Monoclinic Y2BiSbTe6 from first principles

This crystal was built from YSbS3 (P21/m) by replacing 50% of the Sb by Bi in an ordered pattern, then replacing S by Te.

How was it computed?
We optimised the atoms and lattice with plane-wave r2SCAN in our DFT code, keeping the symmetry. We then ran the hybrid HSE06 (VASP) on the result. For comparison we relaxed it with PBEsol (our DFT code).

Computing times, on virtual CPUs of a shared AMD EPYC server
Method | k-points | One run
r2SCAN (our DFT code) | 3×6×3 | 98 s on 1 CPU
PBEsol (our DFT code) | 3×6×3 | 59 s on 1 CPU
MN15-L (VASP) | 3×6×3 | not given
GLLB-SC (GPAW) | 3×6×3 | not given
HSE06 (VASP) | 2×4×2 | not given
DD-RSH-CAM+SOC (our DFT code) | 2×4×2 | 8.2 min on 6 CPUs
One run is the wall time to compute the 10-atom cell from scratch, at fixed geometry with those k-points, plus any analysis of its bands, orbitals and charges, which differs between methods. One run of DD-RSH-CAM+SOC (our DFT code) leaves out the run for its permittivity.

Spin-orbit coupling is left out of the properties listed below, though the crystal holds Bi, Sb and Te.

What does the calculation predict?
Property | Method and value
Band gap (eV) | r2SCAN gives 0.70, HSE06 gives 0.96, PBEsol gives 0.44
Formation energy (eV/atom) | r2SCAN gives −0.878, PBEsol gives −0.742
Volume per atom (Å³) | r2SCAN gives 33.48, PBEsol gives 31.44
Bulk modulus (GPa) | PBEsol gives 45
Harmonic-mean hole mass (m_e) | r2SCAN gives 0.40

In r2SCAN the valence edge is mainly Te p.

What is known of its stability?
At 0 K, r2SCAN finds no imaginary vibration at the zone centre.

Where are the atoms?
data_Y2BiSbTe6
_symmetry_space_group_name_H-M 'Pm'
_symmetry_Int_Tables_number 6
_cell_length_a 8.398
_cell_length_b 4.466
_cell_length_c 8.946
_cell_angle_alpha 90
_cell_angle_beta 93.81
_cell_angle_gamma 90
loop_
_atom_site_label
_atom_site_fract_x
_atom_site_fract_y
_atom_site_fract_z
Te1 0.1203 0.5 0.6236
Te2 0.8744 0 0.3722
Te3 0.4603 0.5 0.3372
Te4 0.5451 0 0.6586
Te5 0.8062 0.5 0.9805
Te6 0.1906 0 0.021
Y1 0.0851 0.5 0.2369
Y2 0.9135 0 0.7634
Bi1 0.4121 0.5 0.8331
Sb1 0.5924 0 0.1735